Monoclinic Ag2Tl2S3Se from first principles

The starting structure is a calculated one from the Open Quantum Materials Database.

How was it computed?
Structure relaxed by r2SCAN in our DFT code. Also run on that structure: the hybrid HSE06 (VASP). Relaxed separately: PBEsol (our DFT code) and the machine-learned potential PET-MAD-S 1.6.

Computing times, on virtual CPUs of a shared AMD EPYC server
Method | k-points | One run
r2SCAN (our DFT code) | 5×5×5 | 2.1 min on 1 CPU
PBEsol (our DFT code) | 5×5×5 | 70 s on 1 CPU
TPSS (VASP) | 5×5×5 | not given
HSE06 (VASP) | 3×3×3 | not given
PET-MAD-S 1.6 | n/a | under 1 s on 1 CPU
One run is the wall time to compute the 8-atom cell from scratch, at fixed geometry with those k-points, plus any analysis of its bands, orbitals and charges, which differs between methods.

Spin-orbit coupling is left out of the properties listed below, though the crystal holds Tl. The formation energy's elemental references include the S8 molecule.

What does the calculation predict?
Property | Method and value
Band gap (eV) | r2SCAN gives 0.00, HSE06 gives 0.33, PBEsol gives 0.00
Formation energy (eV/atom) | r2SCAN gives −0.245, PBEsol gives −0.155, PET-MAD-S 1.6 gives −0.256
Volume per atom (Å³) | r2SCAN gives 26.53, PBEsol gives 25.71, PET-MAD-S 1.6 gives 26.43
Bulk modulus (GPa) | PBEsol gives 55, PET-MAD-S 1.6 gives 50
Shear modulus (GPa) | PBEsol gives 14, PET-MAD-S 1.6 gives 12
Debye temperature from elasticity (K) | PBEsol gives 168, PET-MAD-S 1.6 gives 154
Highest TO phonon at Γ (cm⁻¹) | r2SCAN gives 268, PBEsol gives 267, PET-MAD-S 1.6 gives 280

It has no band gap in r2SCAN.

What is known of its stability?
At 0 K, r2SCAN finds no imaginary vibration at the zone centre.

Where are the atoms?
Monoclinic, C2 (No. 5), with a = 13.250 Å, b = 5.947 Å, c = 6.031 Å, β = 116.7°
S 2b (0, 0.750, 1/2), 4c (0.2489, 0.750, 0.250)
Se 2a (0, 0.272, 0)
Ag 4c (0.3662, 0.015, 0.134)
Tl 4c (0.1247, 0.001, 0.376)

Tl has 3 S at 2.58 and 1 Se at 2.67 Å; Ag has 3 S at 2.53 to 2.54 and 1 Se at 2.68 Å.